Cubic ErNbAl4 from first principles

ErNbAl4 was built from ScHfAl4 (F-43m) by replacing Hf by Nb, then replacing Sc by Lu, then replacing Lu by Er.

PBEsol: plane-wave DFT (our DFT code), gave the structure
MACE-MPA-0: machine-learned potential, relaxed for itself
r2SCAN: meta-GGA DFT (VASP), relaxed for itself

Computing times, on virtual CPUs of a shared AMD EPYC server
Method | k-points | One run
PBEsol (our DFT code) | 9×9×9 | 67 s on 1 CPU
r2SCAN (VASP) | 9×9×9 | not given
B3PW91 (VASP) | 3×3×3 | not given
HSE06 (our DFT code) | 9×9×9 | 2.2 min on 12 CPUs
MACE-MPA-0 | n/a | under 1 s on 1 CPU
One run is the wall time to compute the 6-atom cell from scratch, at fixed geometry with those k-points, plus any analysis of its bands, orbitals and charges, which differs between methods. Semilocal runs correct the energies, forces and stresses of B3PW91 (VASP) for a coarse k-mesh, and a single run's time leaves them out.

PBEsol: Without U the 4f levels lie too near the Fermi level. r2SCAN: Without U the 4f levels lie too near the Fermi level. Bulk ErNbAl4 was computed with parallel spins. At its relaxed geometry under PBEsol, the lower of two antiparallel starts ends within 15 meV per magnetic atom, so the true order is left open.

data_ErNbAl4
_symmetry_space_group_name_H-M 'F-43m'
_symmetry_Int_Tables_number 216
_cell_length_a 7.476
_cell_length_b 7.476
_cell_length_c 7.476
_cell_angle_alpha 90
_cell_angle_beta 90
_cell_angle_gamma 90
loop_
_atom_site_label
_atom_site_fract_x
_atom_site_fract_y
_atom_site_fract_z
Al1 0.1247 0.1247 0.6247
Er1 0 0 0
Nb1 0.25 0.25 0.25

At 0 K, MACE-MPA-0 finds no imaginary vibration in a supercell of 48 atoms.

Method | Formation energy (eV/atom) | Spin moment per atom (μB) | Volume per atom (Å³) | Bulk modulus (GPa)
PBEsol | −0.359 | 0.46 | 17.41 | n/a
MACE-MPA-0 | −0.388 | n/a | 17.75 | 126
r2SCAN | −0.506 | 0.50 | 17.49 | n/a

It has no band gap in PBEsol. It has none in HSE06 either.